Relaxed structures: Nb4SbAsP2

In Nb4SbAsP2, every P atom was replaced by N or Bi. Each began in the structure of Nb4SbAsP2, and the atoms and the lattice relaxed within its symmetry.

Nb4SbAsP2 (Pc), relaxed in PBEsol (VASP):
{"group": "Pc", "cell": {"a": 4.889, "b": 9.74, "c": 6.292, "beta": 113.04}, "sites": [["As", "2a", 0.5691, 0.44, 0.1652], ["Nb", "2a", 0.0034, 0.0509, 0.4891], ["Nb", "2a", 0.4875, 0.3059, 0.4878], ["Nb", "2a", 0.5251, 0.177, 0.0138], ["Nb", "2a", 0.9866, 0.4294, 0.0132], ["P", "2a", 0.0917, 0.184, 0.1648], ["P", "2a", 0.5871, 0.0655, 0.6591], ["Sb", "2a", 0.0799, 0.3071, 0.668]]}
